Relaxed structures from a DFT study of Ag on Zr's site in ZrO2 (P42/nmc)

They can include metastable forms and reference structures, such as a clean host or a free molecule. Learned potentials proposed many of the starting structures, and made any amorphous part.

A periodic cell (AgO40Zr19, charge -3), relaxed in r2SCAN:
60
Lattice="3.6008 7.2017 -5.2272 3.6008 7.2017 5.2272 7.2017 -3.6008 -5.2272" pbc="T T T"
O 9.877 2.521 -8.15
O 8.184 4.552 -7.561
Zr 6.372 4.504 -6.497
Zr 9.966 4.536 -6.512
O 6.421 2.678 -5.568
O 9.787 2.72 -5.567
O 6.361 6.333 -5.495
O 9.822 6.344 -5.547
O 13.557 9.82 -5.513
O 8.091 8.153 -5.025
O 8.141 0.874 -4.908
O 4.668 4.476 -4.93
O 8.065 4.524 -4.908
O 11.526 8.124 -4.92
Zr 8.115 -0.977 -3.945
Zr 4.431 2.684 -3.904
Zr 8.103 2.698 -3.921
Zr 4.493 6.29 -3.922
Zr 11.697 6.304 -3.921
Zr 8.093 6.372 -3.945
Zr 8.11 9.905 -3.923
Zr 11.704 9.899 -3.922
O 6.299 6.098 -2.96
O 6.308 10.104 -2.96
O 6.326 -0.73 -2.917
O 6.277 2.662 -2.935
O 9.93 2.74 -2.937
O 9.881 6.135 -2.915
O 9.93 10.082 -2.922
O 2.651 2.688 -2.821
O 4.332 8.084 -2.538
O 8.277 8.123 -2.538
O 4.47 0.958 -2.35
O 8.126 1.024 -2.274
O 4.457 4.419 -2.299
O 8.083 4.383 -2.277
O 11.624 8.051 -2.334
O 8.151 11.785 -2.299
Zr 2.703 0.898 -1.308
Zr 6.3 0.966 -1.346
Zr 9.91 4.433 -1.348
Zr 2.637 4.496 -1.272
Zr 6.265 4.559 -1.336
Ag 6.305 8.097 -1.313
Zr 9.844 8.061 -1.282
Zr 6.342 11.638 -1.333
O 2.646 2.666 -0.268
O 6.258 2.781 -0.281
O 9.992 6.253 -0.319
O 6.324 6.125 -0.08
O 6.283 10.069 -0.081
O 0.914 0.844 0.203
O 4.335 4.522 0.298
O 8.287 4.473 0.306
O 4.299 8.103 0.341
O 8.304 8.092 0.34
Zr 4.576 6.31 1.327
Zr 8.109 6.29 1.307
O 6.356 6.313 2.408
O 4.538 8.05 2.877

A periodic cell (AgO40Zr19, charge -1), relaxed in r2SCAN:
60
Lattice="3.6008 7.2017 -5.2272 3.6008 7.2017 5.2272 7.2017 -3.6008 -5.2272" pbc="T T T"
O 9.94 2.791 -8.067
O 8.139 4.574 -7.545
Zr 6.362 4.482 -6.501
Zr 9.994 4.504 -6.469
O 6.225 2.659 -5.509
O 9.849 2.665 -5.487
O 6.283 6.323 -5.54
O 9.842 6.348 -5.474
O 13.468 9.898 -5.461
O 8.06 8.112 -5.066
O 4.494 4.514 -4.966
O 8.104 0.895 -4.929
O 8.079 4.487 -4.946
O 11.63 8.13 -4.913
Zr 8.216 -0.869 -3.867
Zr 4.498 2.739 -3.933
Zr 8.143 2.705 -3.9
Zr 4.537 6.292 -3.89
Zr 8.116 6.348 -3.928
Zr 11.684 6.321 -3.892
Zr 8.158 9.842 -3.929
Zr 11.761 9.925 -3.906
O 6.334 6.022 -3.001
O 6.394 10.175 -2.957
O 2.694 2.611 -2.903
O 6.296 2.743 -2.916
O 9.913 2.651 -2.866
O 9.95 9.983 -2.876
O 6.396 -0.981 -2.835
O 9.906 6.247 -2.832
O 8.21 8.103 -2.547
O 4.598 0.891 -2.426
O 4.429 4.428 -2.356
O 8.092 0.941 -2.317
O 8.155 4.412 -2.302
O 11.709 8.099 -2.338
O 8.198 11.836 -2.315
O 4.692 8.116 -2.162
Zr 2.787 0.876 -1.388
Zr 6.301 4.479 -1.391
Zr 9.857 8.088 -1.379
Zr 6.365 11.742 -1.364
Zr 6.334 0.917 -1.282
Zr 2.684 4.471 -1.237
Zr 9.922 4.519 -1.245
Ag 6.323 8.099 -0.951
O 2.617 2.646 -0.294
O 6.273 2.705 -0.269
O 6.079 6.202 -0.333
O 6.207 10.009 -0.253
O 9.825 6.353 -0.236
O 7.966 8.081 0.224
O 4.413 4.456 0.281
O 8.075 4.513 0.289
O 0.791 0.91 0.43
O 4.179 8.108 0.478
Zr 4.52 6.254 1.324
Zr 8.218 6.255 1.367
O 6.363 6.398 2.27
O 4.508 8.053 3.018

A periodic cell (AgO40Zr19, charge -1, atomic moments summing to 1.9 μB), relaxed in r2SCAN:
60
Lattice="3.6008 7.2017 -5.2272 3.6008 7.2017 5.2272 7.2017 -3.6008 -5.2272" pbc="T T T"
O 9.923 2.721 -8.098
O 8.116 4.501 -7.559
Zr 9.981 4.508 -6.567
Zr 6.346 4.504 -6.476
O 6.291 2.676 -5.498
O 9.881 2.728 -5.501
O 6.311 6.336 -5.499
O 9.89 6.281 -5.506
O 13.496 9.874 -5.484
O 8.111 8.098 -4.959
O 8.121 0.899 -4.929
O 4.571 4.522 -4.949
O 8.052 4.497 -4.938
O 11.576 8.13 -4.909
Zr 8.149 -0.905 -3.901
Zr 4.484 2.745 -3.906
Zr 8.113 2.696 -3.907
Zr 4.534 6.317 -3.903
Zr 8.078 6.302 -3.908
Zr 11.704 6.335 -3.904
Zr 8.096 9.883 -3.908
Zr 11.717 9.902 -3.888
O 6.331 -0.943 -2.885
O 2.685 2.663 -2.857
O 6.299 2.727 -2.896
O 9.926 2.679 -2.893
O 6.303 6.052 -2.949
O 9.887 6.341 -2.884
O 9.897 9.875 -2.871
O 6.318 10.152 -2.948
O 4.582 8.099 -2.374
O 8.038 8.106 -2.376
O 4.53 0.908 -2.345
O 8.077 0.958 -2.301
O 4.451 4.437 -2.321
O 8.151 4.452 -2.321
O 11.704 8.101 -2.317
O 8.177 11.764 -2.329
Zr 6.309 4.488 -1.363
Zr 6.344 11.715 -1.366
Zr 2.719 0.903 -1.344
Zr 6.304 0.915 -1.265
Zr 9.918 4.483 -1.269
Zr 9.845 8.097 -1.332
Zr 2.687 4.498 -1.247
Ag 6.308 8.107 -1.05
O 2.667 2.664 -0.27
O 6.249 2.728 -0.262
O 9.873 6.314 -0.278
O 6.297 6.145 -0.172
O 6.276 10.074 -0.163
O 0.856 0.898 0.278
O 4.394 4.489 0.292
O 8.153 4.47 0.287
O 4.482 8.104 0.293
O 8.093 8.105 0.296
Zr 4.54 6.264 1.319
Zr 8.12 6.269 1.31
O 6.334 6.345 2.368
O 4.491 8.103 2.894

A periodic cell (AgO40Zr19, charge +1), relaxed in r2SCAN:
60
Lattice="3.6008 7.2017 -5.2272 3.6008 7.2017 5.2272 7.2017 -3.6008 -5.2272" pbc="T T T"
O 9.929 2.808 -8.087
O 8.07 4.493 -7.582
Zr 9.925 4.486 -6.557
Zr 6.302 4.505 -6.488
O 6.215 2.689 -5.466
O 9.992 2.715 -5.464
O 6.298 6.324 -5.523
O 13.485 9.942 -5.478
O 9.993 6.241 -5.436
O 8.097 0.928 -4.993
O 4.473 4.548 -4.984
O 8.108 4.476 -4.994
O 11.734 8.114 -4.956
O 8.129 8.061 -4.9
Zr 8.157 -0.843 -3.899
Zr 8.102 2.702 -3.899
Zr 4.486 2.798 -3.908
Zr 8.048 6.245 -3.898
Zr 4.521 6.326 -3.915
Zr 11.666 6.371 -3.867
Zr 8.081 9.877 -3.917
Zr 11.703 9.902 -3.914
O 6.285 5.976 -2.987
O 6.318 10.227 -2.987
O 2.686 2.627 -2.904
O 9.912 2.634 -2.889
O 6.293 2.768 -2.891
O 9.874 9.792 -2.862
O 6.356 -1.049 -2.84
O 9.849 6.45 -2.84
O 8.027 0.95 -2.355
O 4.423 4.431 -2.363
O 8.181 4.455 -2.357
O 11.735 8.111 -2.353
O 8.183 11.774 -2.364
O 4.571 0.866 -2.33
O 4.703 8.1 -2.23
O 7.901 8.105 -2.231
Zr 2.705 0.902 -1.377
Zr 6.302 4.429 -1.399
Zr 6.305 11.775 -1.398
Zr 2.701 4.501 -1.261
Zr 9.878 8.119 -1.329
Zr 6.311 0.863 -1.227
Zr 9.896 4.539 -1.228
Ag 6.303 8.102 -0.92
O 2.707 2.681 -0.296
O 6.322 2.661 -0.251
O 6.288 6.187 -0.312
O 6.319 10.016 -0.311
O 9.815 6.363 -0.208
O 4.53 4.455 0.243
O 0.873 0.941 0.33
O 8.07 4.488 0.27
O 4.694 8.102 0.337
O 7.911 8.101 0.335
Zr 4.518 6.203 1.32
Zr 8.14 6.231 1.358
O 6.318 6.376 2.323
O 4.436 8.139 2.901

A periodic cell (AgO40Zr19, charge -2, atomic moments summing to 0.9 μB), relaxed in r2SCAN:
60
Lattice="3.6008 7.2017 -5.2272 3.6008 7.2017 5.2272 7.2017 -3.6008 -5.2272" pbc="T T T"
O 9.865 2.55 -8.143
O 8.158 4.511 -7.586
Zr 6.34 4.504 -6.549
Zr 9.917 4.537 -6.49
O 6.441 2.706 -5.556
O 9.866 2.696 -5.531
O 6.371 6.313 -5.548
O 9.819 6.357 -5.536
O 13.507 9.878 -5.494
O 4.609 4.494 -4.954
O 8.088 8.144 -4.993
O 8.136 0.868 -4.905
O 8.129 4.507 -4.939
O 11.56 8.141 -4.923
Zr 8.122 6.342 -3.952
Zr 8.092 -0.953 -3.908
Zr 4.439 2.712 -3.888
Zr 8.1 2.704 -3.918
Zr 4.488 6.29 -3.908
Zr 11.727 6.337 -3.907
Zr 8.128 9.923 -3.919
Zr 11.698 9.947 -3.938
O 6.308 6.064 -3.002
O 6.307 -0.801 -2.901
O 6.292 2.648 -2.922
O 9.929 2.715 -2.908
O 9.903 6.159 -2.901
O 9.93 9.991 -2.91
O 2.677 2.682 -2.78
O 6.302 9.914 -2.845
O 4.346 8.04 -2.475
O 8.259 8.071 -2.481
O 4.468 0.906 -2.348
O 8.139 0.928 -2.291
O 4.472 4.447 -2.311
O 8.102 4.398 -2.311
O 11.661 8.034 -2.316
O 8.103 11.676 -2.313
Ag 6.306 8.17 -1.46
Zr 9.92 4.466 -1.362
Zr 2.714 0.926 -1.274
Zr 6.302 0.963 -1.333
Zr 2.661 4.496 -1.282
Zr 6.296 4.595 -1.316
Zr 9.876 8.081 -1.269
Zr 6.332 11.66 -1.274
O 6.245 2.759 -0.298
O 9.953 6.251 -0.287
O 6.308 6.384 -0.271
O 2.709 2.704 -0.207
O 6.281 10.052 -0.049
O 0.938 0.869 0.234
O 4.491 4.543 0.29
O 8.09 4.529 0.261
O 8.322 8.141 0.337
O 4.288 8.151 0.337
Zr 4.517 6.366 1.283
Zr 8.105 6.35 1.289
O 6.315 6.253 2.31
O 4.543 8.049 2.889

A periodic cell (AgO40Zr19, atomic moments summing to 0.9 μB), relaxed in r2SCAN:
60
Lattice="3.6008 7.2017 -5.2272 3.6008 7.2017 5.2272 7.2017 -3.6008 -5.2272" pbc="T T T"
O 9.942 2.789 -8.07
O 8.116 4.527 -7.557
Zr 6.347 4.488 -6.484
Zr 9.991 4.496 -6.507
O 6.212 2.674 -5.479
O 9.902 2.692 -5.466
O 6.276 6.322 -5.537
O 9.902 6.295 -5.452
O 13.455 9.923 -5.465
O 4.468 4.529 -4.969
O 8.076 4.481 -4.956
O 8.087 8.083 -4.965
O 8.09 0.911 -4.95
O 11.662 8.127 -4.919
Zr 8.196 -0.861 -3.88
Zr 8.141 2.699 -3.889
Zr 4.503 2.767 -3.909
Zr 4.535 6.308 -3.896
Zr 8.09 6.287 -3.903
Zr 11.686 6.347 -3.877
Zr 8.124 9.857 -3.909
Zr 11.742 9.925 -3.902
O 6.312 5.993 -2.996
O 6.36 10.204 -2.963
O 2.698 2.619 -2.903
O 9.929 2.653 -2.869
O 6.307 2.756 -2.896
O 9.918 9.866 -2.858
O 6.382 -1.001 -2.826
O 9.887 6.362 -2.836
O 4.592 0.887 -2.363
O 8.043 8.098 -2.367
O 8.075 0.953 -2.323
O 4.434 4.422 -2.348
O 8.18 4.449 -2.327
O 11.729 8.1 -2.328
O 8.205 11.8 -2.334
O 4.695 8.107 -2.221
Zr 2.759 0.89 -1.375
Zr 6.319 4.452 -1.393
Zr 6.358 11.758 -1.373
Zr 9.875 8.106 -1.343
Zr 6.339 0.893 -1.245
Zr 2.699 4.486 -1.243
Zr 9.927 4.529 -1.23
Ag 6.299 8.101 -0.931
O 2.647 2.658 -0.288
O 6.285 2.69 -0.252
O 6.113 6.195 -0.345
O 6.24 10.012 -0.279
O 9.821 6.355 -0.216
O 4.446 4.449 0.28
O 8.056 4.513 0.286
O 7.934 8.086 0.29
O 0.816 0.921 0.382
O 4.405 8.109 0.379
Zr 4.531 6.231 1.319
Zr 8.198 6.251 1.376
O 6.351 6.395 2.289
O 4.483 8.11 2.963

A periodic cell (AgO96Zr47, charge -3), relaxed in r2SCAN:
144
Lattice="0 -7.2017 10.4544 7.2017 -10.8025 0 7.2017 10.8025 0" pbc="T T T"
O 0.928 0.894 0.167
O 4.477 0.901 0.167
O 4.505 -6.29 0.269
O 8.077 -6.311 0.28
O 4.52 -2.689 0.267
O 8.115 -2.707 0.301
O 11.69 -2.708 0.302
O 8.12 0.903 0.287
O 11.686 0.902 0.287
O 4.525 4.495 0.279
O 8.101 4.514 0.269
O 8.089 8.111 0.265
Zr 8.103 -8.154 1.299
Zr 4.501 -4.478 1.31
Zr 8.117 -4.524 1.336
Zr 11.691 -4.523 1.335
Zr 0.897 -0.859 1.301
Zr 4.504 -0.853 1.298
Zr 8.114 -0.901 1.327
Zr 11.692 -0.901 1.327
Zr 4.505 2.654 1.303
Zr 8.105 2.717 1.307
Zr 11.701 2.716 1.307
Zr 8.107 6.323 1.309
O 2.702 -1.082 2.245
O 6.29 -7.974 2.308
O 9.903 -7.912 2.253
O 2.701 -4.501 2.308
O 6.301 -4.498 2.323
O 6.314 -1.024 2.314
O 13.49 -1.026 2.315
O 9.903 2.679 2.327
O 6.316 2.83 2.309
O 6.306 6.304 2.328
O 9.904 -4.498 2.36
O 9.903 -0.879 2.367
O 7.929 -9.903 2.676
O 4.675 0.903 2.678
O 4.472 -6.266 2.874
O 8.098 -6.249 2.927
O 0.895 -2.746 2.917
O 4.506 -2.747 2.916
O 8.134 -2.734 2.909
O 11.675 -2.738 2.909
O 8.077 0.9 2.884
O 11.729 0.898 2.885
O 8.131 4.537 2.875
O 4.509 4.552 2.928
Zr 6.338 -9.905 3.906
Zr 9.904 -6.389 3.925
Zr 6.285 -6.297 3.908
Zr 2.701 -6.237 3.922
Zr 6.31 -2.703 3.915
Zr 13.494 -2.701 3.919
Zr 2.701 -2.605 3.915
Ag 2.701 0.901 3.915
Zr 6.265 0.895 3.907
Zr 9.903 0.893 3.934
Zr 6.322 4.503 3.912
Zr 9.904 -2.767 3.958
O 6.166 -11.701 4.915
O 6.17 -8.102 4.906
O 6.301 -4.5 4.946
O 13.506 -4.501 4.947
O 2.703 -4.416 4.947
O 6.435 -0.901 4.915
O 9.904 -0.94 4.939
O 6.441 2.698 4.906
O 9.902 2.741 4.908
O 9.903 -4.589 4.986
O 9.902 -7.963 5.182
O 2.703 -1.039 5.179
O 4.393 -9.901 5.522
O 4.464 -6.259 5.481
O 7.959 -6.33 5.527
O 11.846 -6.332 5.528
O 0.763 -2.668 5.521
O 4.642 -2.669 5.52
O 8.144 -2.743 5.525
O 11.664 -2.743 5.528
O 8.212 0.897 5.521
O 8.142 4.545 5.484
O 7.868 -9.904 5.585
O 4.736 0.902 5.585
Zr 4.508 -8.084 6.494
Zr 0.893 -4.47 6.514
Zr 4.512 -4.469 6.513
Zr 8.102 -4.539 6.537
Zr 11.704 -4.538 6.537
Zr 8.099 -0.91 6.516
Zr 11.706 -0.909 6.514
Zr 8.097 2.718 6.49
Zr 8.148 -11.682 6.558
Zr 8.145 -8.122 6.552
Zr 11.654 -8.122 6.558
Zr 4.463 -0.88 6.552
O 2.702 -8.087 7.534
O 2.703 -4.494 7.54
O 6.296 -11.718 7.561
O 6.292 -8.087 7.554
O 6.301 -4.497 7.565
O 9.903 -4.508 7.576
O 13.506 -4.498 7.566
O 6.31 -0.914 7.564
O 9.902 -0.916 7.562
O 6.311 2.714 7.551
O 9.907 -11.652 7.68
O 9.899 -8.148 7.683
O 8.12 -13.501 8.127
O 4.499 -9.901 8.109
O 0.896 -6.292 8.059
O 4.508 -6.289 8.059
O 8.118 -6.303 8.128
O 11.687 -6.306 8.128
O 4.487 -2.698 8.125
O 8.101 -2.711 8.126
O 11.705 -2.709 8.127
O 8.105 0.902 8.107
O 8.099 -9.902 8.161
O 4.505 0.903 8.161
Zr 2.7 -9.896 9.134
Zr 6.283 -9.898 9.15
Zr 2.702 -6.303 9.09
Zr 6.288 -6.306 9.114
Zr 13.518 -6.31 9.113
Zr 9.903 -2.689 9.137
Zr 6.322 0.901 9.148
Zr 6.306 -13.497 9.15
Zr 9.903 -9.911 9.207
Zr 9.902 -6.306 9.191
Zr 2.703 -2.7 9.181
Zr 6.299 -2.694 9.151
O 2.704 -8.096 10.13
O 2.7 -4.511 10.146
O 6.289 -15.321 10.162
O 6.305 -11.697 10.168
O 9.901 -11.725 10.242
O 6.32 -8.087 10.169
O 9.903 -8.1 10.238
O 13.488 -8.09 10.167
O 6.316 -4.516 10.162
O 9.902 -4.486 10.179
O 6.301 -0.894 10.172
O 9.906 -0.887 10.165

A periodic cell (AgO96Zr47, charge -1), relaxed in r2SCAN:
144
Lattice="0 -7.2017 10.4544 7.2017 -10.8025 0 7.2017 10.8025 0" pbc="T T T"
O 4.52 -2.69 0.248
O 4.495 0.9 0.159
O 4.514 -6.298 0.275
O 8.111 -6.301 0.271
O 8.123 -2.702 0.295
O 11.725 -2.697 0.271
O 0.902 0.905 0.334
O 8.133 0.901 0.268
O 11.712 0.904 0.28
O 4.535 4.494 0.251
O 8.109 4.505 0.268
O 8.107 8.108 0.263
Zr 8.182 -8.091 1.337
Zr 4.538 -4.476 1.297
Zr 8.123 -4.506 1.312
Zr 11.737 -4.523 1.291
Zr 0.98 -0.907 1.327
Zr 4.53 -0.85 1.297
Zr 8.141 -0.902 1.3
Zr 11.759 -0.891 1.324
Zr 4.527 2.655 1.293
Zr 8.137 2.707 1.295
Zr 11.762 2.698 1.325
Zr 8.121 6.311 1.303
O 2.763 -1.139 2.25
O 9.967 -7.86 2.257
O 2.73 -4.517 2.319
O 6.33 -4.503 2.337
O 9.935 -4.477 2.324
O 6.338 -0.977 2.337
O 9.93 -0.878 2.334
O 13.574 -0.814 2.346
O 9.925 2.688 2.327
O 6.335 2.786 2.332
O 6.328 6.303 2.325
O 6.37 -8.17 2.351
O 4.616 0.901 2.68
O 4.536 -6.332 2.869
O 8.097 -6.258 2.892
O 4.552 -2.779 2.89
O 0.892 -2.742 2.886
O 8.14 -2.707 2.901
O 11.742 -2.659 2.881
O 8.093 0.905 2.866
O 11.727 0.907 2.9
O 8.137 4.513 2.89
O 4.548 4.588 2.901
O 8.282 -9.891 3.013
Zr 6.267 0.902 3.828
Zr 2.741 -6.3 3.905
Zr 6.322 -6.265 3.936
Zr 9.933 -6.283 3.867
Zr 2.732 -2.713 3.859
Zr 6.334 -2.666 3.911
Zr 9.943 -2.7 3.913
Zr 13.53 -2.729 3.939
Zr 9.928 0.903 3.902
Zr 6.333 4.475 3.911
Zr 6.376 -9.901 3.951
Ag 2.713 0.904 4.239
O 6.232 -11.74 4.95
O 6.223 -8.058 4.944
O 2.657 -4.51 4.939
O 2.516 -0.991 4.948
O 9.897 -0.904 4.944
O 6.225 2.652 4.948
O 9.909 2.708 4.936
O 9.778 -7.996 4.977
O 6.255 -4.465 4.955
O 9.856 -4.489 4.95
O 13.471 -4.525 4.956
O 6.235 -0.848 4.952
O 4.48 -9.903 5.498
O 4.464 -6.273 5.478
O 8.004 -6.264 5.521
O 11.674 -6.302 5.505
O 0.808 -2.734 5.528
O 4.451 -2.68 5.486
O 8.056 -2.67 5.504
O 11.665 -2.722 5.505
O 4.333 0.895 5.459
O 8.137 0.905 5.494
O 8.054 4.471 5.505
O 7.785 -9.893 5.66
Zr 8.07 -11.72 6.547
Zr 4.509 -8.093 6.498
Zr 8.076 -8.071 6.546
Zr 11.692 -8.064 6.547
Zr 0.885 -4.523 6.53
Zr 4.494 -4.492 6.511
Zr 8.099 -4.472 6.532
Zr 11.698 -4.502 6.538
Zr 8.117 -0.875 6.528
Zr 11.709 -0.898 6.516
Zr 8.104 2.678 6.532
Zr 4.502 -0.932 6.555
O 2.701 -8.089 7.543
O 2.694 -4.491 7.547
O 6.27 -11.724 7.596
O 9.889 -11.695 7.556
O 6.277 -8.072 7.586
O 9.889 -8.119 7.571
O 6.291 -4.48 7.564
O 9.898 -4.52 7.566
O 13.491 -4.515 7.575
O 6.303 -0.909 7.553
O 9.904 -0.898 7.56
O 6.298 2.693 7.556
O 8.094 -13.5 8.125
O 4.502 -9.891 8.096
O 0.894 -6.298 8.138
O 4.501 -6.277 8.052
O 8.104 -6.304 8.116
O 11.7 -6.337 8.118
O 4.496 -2.674 8.097
O 8.112 -2.708 8.118
O 11.695 -2.725 8.115
O 4.515 0.891 8.088
O 8.105 0.902 8.107
O 8.1 -9.907 8.171
Zr 2.715 -9.896 9.143
Zr 9.912 -9.902 9.147
Zr 2.723 -6.297 9.111
Zr 6.29 -6.306 9.12
Zr 2.693 -2.702 9.147
Zr 6.303 -2.71 9.147
Zr 6.291 -13.498 9.156
Zr 6.291 -9.896 9.156
Zr 9.895 -6.299 9.161
Zr 13.502 -6.291 9.17
Zr 9.908 -2.699 9.152
Zr 6.304 0.91 9.152
O 2.692 -8.085 10.144
O 6.288 -15.298 10.188
O 6.314 -11.698 10.192
O 9.923 -11.709 10.17
O 6.327 -8.086 10.185
O 9.916 -8.103 10.18
O 13.497 -8.1 10.178
O 2.697 -4.51 10.15
O 6.328 -4.515 10.172
O 9.91 -4.496 10.176
O 6.317 -0.899 10.166
O 9.912 -0.893 10.167

A periodic cell (AgO96Zr47, charge +1), relaxed in r2SCAN:
144
Lattice="0 -7.2017 10.4544 7.2017 -10.8025 0 7.2017 10.8025 0" pbc="T T T"
O 8.106 -6.291 0.244
O 4.496 -2.714 0.246
O 4.5 4.512 0.246
O 8.106 8.089 0.247
O 4.507 -6.311 0.271
O 8.095 -2.694 0.265
O 11.714 -2.689 0.265
O 0.9 0.901 0.337
O 4.505 0.902 0.337
O 8.098 0.899 0.268
O 11.708 0.903 0.267
O 8.092 4.487 0.271
Zr 8.149 -8.07 1.316
Zr 4.52 -4.505 1.296
Zr 8.086 -4.496 1.29
Zr 11.72 -4.498 1.29
Zr 0.946 -0.928 1.31
Zr 4.455 -0.932 1.313
Zr 8.075 -0.897 1.307
Zr 11.729 -0.895 1.306
Zr 4.457 2.729 1.313
Zr 8.077 2.692 1.315
Zr 11.731 2.693 1.316
Zr 8.087 6.3 1.296
O 9.905 -7.791 2.254
O 2.704 -4.55 2.329
O 6.305 -4.5 2.34
O 9.901 -4.453 2.324
O 2.699 -1.21 2.253
O 9.903 -0.874 2.325
O 9.903 2.676 2.332
O 6.301 6.302 2.342
O 6.354 -8.192 2.361
O 6.252 -0.811 2.359
O 13.556 -0.815 2.36
O 6.249 2.615 2.363
O 4.529 -6.361 2.887
O 8.062 -6.238 2.877
O 0.861 -2.779 2.874
O 4.543 -2.766 2.872
O 8.078 -2.642 2.878
O 11.726 -2.64 2.88
O 8.088 0.901 2.888
O 11.718 0.9 2.887
O 8.079 4.439 2.889
O 4.542 4.579 2.879
O 8.305 -9.898 2.985
O 4.3 0.9 2.984
Zr 9.904 -6.21 3.837
Zr 2.701 -2.792 3.835
Zr 6.336 -9.901 3.896
Zr 2.704 -6.353 3.901
Zr 6.315 -6.302 3.942
Zr 6.293 -2.7 3.937
Zr 13.513 -2.7 3.935
Zr 9.901 -2.65 3.895
Zr 6.268 0.899 3.896
Zr 9.904 0.9 3.892
Zr 6.291 4.5 3.94
Ag 2.702 0.903 4.296
O 9.921 -7.981 4.914
O 2.708 -4.585 4.943
O 9.9 -4.415 4.945
O 2.687 -1.017 4.909
O 6.423 -11.677 4.976
O 6.42 -8.127 4.982
O 6.303 -4.5 4.96
O 13.505 -4.501 4.964
O 6.187 -0.876 4.978
O 9.903 -0.876 4.963
O 6.186 2.675 4.982
O 9.908 2.672 4.963
O 4.568 -9.904 5.472
O 4.553 -6.346 5.504
O 8.131 -6.249 5.503
O 11.675 -6.246 5.503
O 0.934 -2.755 5.493
O 4.473 -2.751 5.492
O 8.053 -2.657 5.491
O 11.751 -2.656 5.489
O 8.041 0.899 5.472
O 8.06 4.456 5.502
O 8.308 -9.897 5.564
O 4.301 0.899 5.562
Zr 4.503 -8.131 6.545
Zr 0.903 -4.546 6.535
Zr 4.499 -4.544 6.534
Zr 8.107 -4.451 6.536
Zr 11.699 -4.449 6.538
Zr 8.101 -0.876 6.544
Zr 11.707 -0.876 6.544
Zr 8.095 2.671 6.545
Zr 8.095 -11.792 6.553
Zr 8.09 -8.011 6.565
Zr 11.711 -8.012 6.562
Zr 4.514 -0.99 6.557
O 6.299 -11.717 7.581
O 9.903 -11.72 7.552
O 2.7 -8.105 7.556
O 6.297 -8.088 7.587
O 9.903 -8.083 7.56
O 2.701 -4.51 7.558
O 6.304 -4.496 7.573
O 9.903 -4.502 7.571
O 13.502 -4.496 7.574
O 6.306 -0.916 7.582
O 9.903 -0.882 7.562
O 6.305 2.714 7.587
O 8.101 -13.494 8.093
O 4.507 -9.9 8.094
O 8.088 -9.899 8.105
O 0.9 -6.298 8.136
O 4.501 -6.297 8.137
O 8.097 -6.316 8.112
O 11.707 -6.313 8.11
O 4.503 -2.69 8.093
O 8.111 -2.702 8.11
O 11.695 -2.699 8.109
O 4.517 0.9 8.105
O 8.098 0.9 8.093
Zr 6.297 -13.51 9.149
Zr 2.701 -9.913 9.144
Zr 9.903 -9.895 9.118
Zr 2.7 -6.299 9.147
Zr 2.702 -2.691 9.144
Zr 6.309 -9.897 9.153
Zr 6.301 -6.303 9.177
Zr 9.902 -6.302 9.158
Zr 13.501 -6.3 9.177
Zr 6.308 -2.708 9.152
Zr 9.903 -2.713 9.159
Zr 6.297 0.905 9.155
O 6.296 -15.298 10.192
O 6.301 -11.704 10.189
O 9.906 -11.692 10.157
O 2.702 -8.096 10.159
O 6.308 -8.107 10.196
O 9.905 -8.103 10.174
O 13.502 -8.105 10.195
O 2.702 -4.506 10.163
O 6.305 -4.499 10.192
O 9.901 -4.507 10.193
O 6.304 -0.902 10.19
O 9.899 -0.909 10.172
